Relaxed structures: LiNbO3

Biaxial strain was applied to LiNbO3 in the (11-20) plane. Positive strain is tensile. The atoms and the rest of the lattice relaxed, so that the only stress is the imposed one.

LiNbO3 (R3c), -1% biaxial strain in the (11-20) plane, relaxed in HSE06 (our DFT code):
{"group": "Cc", "cell": {"a": 8.801, "b": 5.165, "c": 5.429, "beta": 122.71}, "sites": [["Li", "4a", 0.2492, 0.2513, 0.4976], ["Nb", "4a", 0.4663, 0.2519, 0.1538], ["O", "4a", 0.0085, 0.07, 0.3427], ["O", "4a", 0.2034, 0.3742, 0.8421], ["O", "4a", 0.3833, 0.0562, 0.3458]]}

LiNbO3 (R3c), -1% biaxial strain in the (11-20) plane, relaxed in PBEsol (our DFT code):
{"group": "Cc", "cell": {"a": 8.804, "b": 5.168, "c": 5.425, "beta": 122.75}, "sites": [["Li", "4a", 0.2493, 0.2515, 0.4975], ["Nb", "4a", 0.4654, 0.2518, 0.1514], ["O", "4a", 0.0094, 0.0718, 0.3438], ["O", "4a", 0.2042, 0.3763, 0.8428], ["O", "4a", 0.3824, 0.0557, 0.3466]]}

LiNbO3 (R3c), -1% biaxial strain in the (11-20) plane, relaxed in r2SCAN (our DFT code):
{"group": "Cc", "cell": {"a": 8.809, "b": 5.171, "c": 5.443, "beta": 122.65}, "sites": [["Li", "4a", 0.2497, 0.2515, 0.4989], ["Nb", "4a", 0.4662, 0.2518, 0.1536], ["O", "4a", 0.0099, 0.0721, 0.3426], ["O", "4a", 0.2037, 0.3778, 0.8417], ["O", "4a", 0.3813, 0.057, 0.3454]]}

LiNbO3 (R3c), -1% biaxial strain in the (11-20) plane, relaxed in N12 (VASP):
{"group": "Cc", "cell": {"a": 8.757, "b": 5.141, "c": 5.412, "beta": 122.64}, "sites": [["Li", "4a", 0.2497, 0.2514, 0.499], ["Nb", "4a", 0.4666, 0.2518, 0.1546], ["O", "4a", 0.009, 0.0708, 0.3422], ["O", "4a", 0.2033, 0.3758, 0.8414], ["O", "4a", 0.3822, 0.0565, 0.345]]}

LiNbO3 (R3c), -0.5% biaxial strain in the (11-20) plane, relaxed in HSE06 (our DFT code):
{"group": "Cc", "cell": {"a": 8.846, "b": 5.149, "c": 5.457, "beta": 122.71}, "sites": [["Li", "4a", 0.2493, 0.2508, 0.4981], ["Nb", "4a", 0.4671, 0.251, 0.1539], ["O", "4a", 0.0078, 0.0695, 0.3428], ["O", "4a", 0.2029, 0.3738, 0.8426], ["O", "4a", 0.3836, 0.0557, 0.3447]]}

LiNbO3 (R3c), -0.5% biaxial strain in the (11-20) plane, relaxed in PBEsol (our DFT code):
{"group": "Cc", "cell": {"a": 8.849, "b": 5.151, "c": 5.452, "beta": 122.75}, "sites": [["Li", "4a", 0.2494, 0.2506, 0.498], ["Nb", "4a", 0.4663, 0.2509, 0.1514], ["O", "4a", 0.0087, 0.0712, 0.344], ["O", "4a", 0.2038, 0.3758, 0.8435], ["O", "4a", 0.3825, 0.0551, 0.3452]]}

LiNbO3 (R3c), -0.5% biaxial strain in the (11-20) plane, relaxed in r2SCAN (our DFT code):
{"group": "Cc", "cell": {"a": 8.854, "b": 5.154, "c": 5.47, "beta": 122.65}, "sites": [["Li", "4a", 0.2498, 0.2507, 0.4994], ["Nb", "4a", 0.4671, 0.2509, 0.1536], ["O", "4a", 0.0092, 0.0717, 0.3427], ["O", "4a", 0.2032, 0.3774, 0.8423], ["O", "4a", 0.3814, 0.0564, 0.344]]}

LiNbO3 (R3c), -0.5% biaxial strain in the (11-20) plane, relaxed in N12 (VASP):
{"group": "Cc", "cell": {"a": 8.801, "b": 5.124, "c": 5.439, "beta": 122.64}, "sites": [["Li", "4a", 0.2498, 0.2509, 0.4994], ["Nb", "4a", 0.4674, 0.2509, 0.1547], ["O", "4a", 0.0083, 0.0704, 0.3421], ["O", "4a", 0.2028, 0.3754, 0.8419], ["O", "4a", 0.3824, 0.0562, 0.344]]}

LiNbO3 (R3c), +0.5% biaxial strain in the (11-20) plane, relaxed in HSE06 (our DFT code):
{"group": "Cc", "cell": {"a": 8.935, "b": 5.117, "c": 5.512, "beta": 122.71}, "sites": [["Li", "4a", 0.2501, 0.2493, 0.5004], ["Nb", "4a", 0.0312, 0.2492, 0.8459], ["O", "4a", 0.1163, 0.0539, 0.6583], ["O", "4a", 0.2982, 0.3734, 0.1565], ["O", "4a", 0.4935, 0.0683, 0.6568]]}

LiNbO3 (R3c), +0.5% biaxial strain in the (11-20) plane, relaxed in PBEsol (our DFT code):
{"group": "Cc", "cell": {"a": 8.938, "b": 5.118, "c": 5.507, "beta": 122.75}, "sites": [["Li", "4a", 0.2504, 0.2493, 0.5009], ["Nb", "4a", 0.0321, 0.2491, 0.8486], ["O", "4a", 0.1171, 0.0541, 0.6572], ["O", "4a", 0.2971, 0.3749, 0.1555], ["O", "4a", 0.4927, 0.0701, 0.6558]]}

LiNbO3 (R3c), +0.5% biaxial strain in the (11-20) plane, relaxed in r2SCAN (our DFT code):
{"group": "Cc", "cell": {"a": 8.943, "b": 5.121, "c": 5.525, "beta": 122.65}, "sites": [["Li", "4a", 0.2499, 0.2493, 0.4997], ["Nb", "4a", 0.0313, 0.2492, 0.8462], ["O", "4a", 0.1183, 0.0552, 0.6584], ["O", "4a", 0.2978, 0.3767, 0.1567], ["O", "4a", 0.492, 0.0707, 0.6569]]}

LiNbO3 (R3c), +0.5% biaxial strain in the (11-20) plane, relaxed in N12 (VASP):
{"group": "Cc", "cell": {"a": 8.889, "b": 5.091, "c": 5.494, "beta": 122.64}, "sites": [["Li", "4a", 0.2498, 0.2494, 0.4992], ["Nb", "4a", 0.031, 0.2492, 0.8452], ["O", "4a", 0.1174, 0.0547, 0.6589], ["O", "4a", 0.2982, 0.375, 0.1572], ["O", "4a", 0.4929, 0.0693, 0.6574]]}

LiNbO3 (R3c), +1% biaxial strain in the (11-20) plane, relaxed in HSE06 (our DFT code):
{"group": "Cc", "cell": {"a": 8.979, "b": 5.102, "c": 5.539, "beta": 122.71}, "sites": [["Li", "4a", 0.2499, 0.2488, 0.4996], ["Nb", "4a", 0.0304, 0.2484, 0.8457], ["O", "4a", 0.1161, 0.0531, 0.6597], ["O", "4a", 0.2988, 0.3732, 0.1563], ["O", "4a", 0.4941, 0.0676, 0.6565]]}

LiNbO3 (R3c), +1% biaxial strain in the (11-20) plane, relaxed in PBEsol (our DFT code):
{"group": "Cc", "cell": {"a": 8.982, "b": 5.102, "c": 5.534, "beta": 122.75}, "sites": [["Li", "4a", 0.2503, 0.2487, 0.5002], ["Nb", "4a", 0.0313, 0.2483, 0.8485], ["O", "4a", 0.117, 0.0535, 0.6584], ["O", "4a", 0.2976, 0.3745, 0.1552], ["O", "4a", 0.4933, 0.0695, 0.6556]]}

LiNbO3 (R3c), +1% biaxial strain in the (11-20) plane, relaxed in r2SCAN (our DFT code):
{"group": "Cc", "cell": {"a": 8.987, "b": 5.106, "c": 5.552, "beta": 122.65}, "sites": [["Li", "4a", 0.2499, 0.2487, 0.4991], ["Nb", "4a", 0.0305, 0.2484, 0.846], ["O", "4a", 0.1181, 0.0545, 0.6596], ["O", "4a", 0.2983, 0.3765, 0.1564], ["O", "4a", 0.4926, 0.0701, 0.6567]]}

LiNbO3 (R3c), +1% biaxial strain in the (11-20) plane, relaxed in N12 (VASP):
{"group": "Cc", "cell": {"a": 8.933, "b": 5.075, "c": 5.521, "beta": 122.64}, "sites": [["Li", "4a", 0.2497, 0.2488, 0.4985], ["Nb", "4a", 0.0303, 0.2484, 0.8451], ["O", "4a", 0.1172, 0.054, 0.6601], ["O", "4a", 0.2987, 0.3748, 0.157], ["O", "4a", 0.4935, 0.0688, 0.6572]]}

LiNbO3 (R3c), +1% biaxial strain in the (11-20) plane, relaxed in WC (SIESTA):
{"group": "Cc", "cell": {"a": 9.033, "b": 5.131, "c": 5.537, "beta": 122.94}, "sites": [["Li", "4a", 0.2512, 0.2488, 0.503], ["Nb", "4a", 0.0316, 0.2484, 0.8493], ["O", "4a", 0.116, 0.0524, 0.6568], ["O", "4a", 0.2965, 0.3725, 0.1541], ["O", "4a", 0.494, 0.0697, 0.6547]]}

LiNbO3 (R3c), +1% biaxial strain in the (11-20) plane, other dimensions held, relaxed in HSE06 (our DFT code):
{"group": "Cc", "cell": {"a": 8.979, "b": 5.133, "c": 5.539, "beta": 122.71}, "sites": [["Li", "4a", 0.2499, 0.2494, 0.4996], ["Nb", "4a", 0.0309, 0.249, 0.8455], ["O", "4a", 0.1151, 0.0531, 0.6589], ["O", "4a", 0.2987, 0.3712, 0.1569], ["O", "4a", 0.4947, 0.0666, 0.6571]]}

LiNbO3 (R3c), +1% biaxial strain in the (11-20) plane, other dimensions held, relaxed in PBEsol (our DFT code):
{"group": "Cc", "cell": {"a": 8.982, "b": 5.135, "c": 5.534, "beta": 122.75}, "sites": [["Li", "4a", 0.2503, 0.2492, 0.5006], ["Nb", "4a", 0.0318, 0.2489, 0.8483], ["O", "4a", 0.1159, 0.0531, 0.6577], ["O", "4a", 0.2976, 0.3726, 0.1556], ["O", "4a", 0.4938, 0.0684, 0.6558]]}

LiNbO3 (R3c), +1% biaxial strain in the (11-20) plane, other dimensions held, relaxed in r2SCAN (our DFT code):
{"group": "Cc", "cell": {"a": 8.987, "b": 5.137, "c": 5.552, "beta": 122.65}, "sites": [["Li", "4a", 0.2499, 0.2492, 0.4994], ["Nb", "4a", 0.031, 0.249, 0.8458], ["O", "4a", 0.1171, 0.0544, 0.6588], ["O", "4a", 0.2983, 0.3747, 0.1568], ["O", "4a", 0.4931, 0.069, 0.657]]}

LiNbO3 (R3c), +1% biaxial strain in the (11-20) plane, other dimensions held, relaxed in N12 (VASP):
{"group": "Cc", "cell": {"a": 8.933, "b": 5.107, "c": 5.521, "beta": 122.64}, "sites": [["Li", "4a", 0.2497, 0.2494, 0.4987], ["Nb", "4a", 0.0307, 0.249, 0.8449], ["O", "4a", 0.1162, 0.0539, 0.6594], ["O", "4a", 0.2987, 0.3729, 0.1574], ["O", "4a", 0.494, 0.0677, 0.6576]]}
